Crystal record: Ba4Ga6Al8SiGe (I-42m)

This crystal was derived from Ba2Ga3Al4Ge (P-4m2) by replacing 50% of the Ge by Si in an ordered pattern.

How was it computed?
We optimised the atoms and lattice with plane-wave r2SCAN in our DFT code, keeping the symmetry. For comparison we relaxed it with PBEsol (our DFT code).

Computing times, on virtual CPUs of a shared AMD EPYC server
Method | k-points | One run
r2SCAN (our DFT code) | 5×5×5 | 1.7 min on 1 CPU
r2SCAN (GPAW) | 5×5×5 | not given
PBEsol (our DFT code) | 5×5×5 | 65 s on 1 CPU
r2SCAN+D3(BJ) (our DFT code) | 5×5×5 | 77 s on 1 CPU
HSE06 (our DFT code) | 5×5×5 | 80 s on 12 CPUs
One run is the wall time to compute the 20-atom cell from scratch, at fixed geometry with those k-points, plus any analysis of its bands, orbitals and charges, which differs between methods.

The density of states is a broadened average over interpolated bands, and can be 20% or more from the value at the Fermi level itself.

Where are the atoms?
The crystal is tetragonal (I-42m). Its primitive cell in extended XYZ format, in Å:
20
Lattice="4.5865 -4.5865 0 4.5865 4.5865 0 -4.5865 0 10.7534" pbc="T T T"
Al 2.293 2.293 5.379
Al 2.293 -2.293 5.374
Al 0 0 5.377
Al 4.586 0 5.377
Al 0.033 -2.293 9.433
Al -0.033 2.293 9.433
Al 6.88 -0.033 1.321
Al 2.293 0.033 1.321
Ga 0 0 0
Ga 4.586 0 0
Ga 0.006 -2.293 6.793
Ga -0.006 2.293 6.793
Ga 6.88 -0.006 3.96
Ga 2.293 0.006 3.96
Si 2.293 2.293 0
Ge 2.293 -2.293 0
Ba 4.594 2.293 2.646
Ba 4.579 -2.293 2.646
Ba -2.293 -0.007 8.107
Ba 2.293 0.007 8.107

What is known of its stability?
At 0 K, the machine-learned potential MACE-MPA-0 finds no imaginary vibration in a supercell of 80 atoms.

What does the calculation predict?
Formation energy (eV/atom): r2SCAN gives −0.404, PBEsol gives −0.386
Volume per atom (Å³): r2SCAN gives 22.62, PBEsol gives 21.97
Density of states within 0.4 eV of E_F (states/eV per atom): r2SCAN gives 0.20, PBEsol gives 0.24

It has no band gap in r2SCAN. It has none in HSE06 either. With 7×7×7 k-points in place of 5×5×5, r2SCAN gives a density of states within 0.4 eV of E_F of 0.24 states/eV per atom.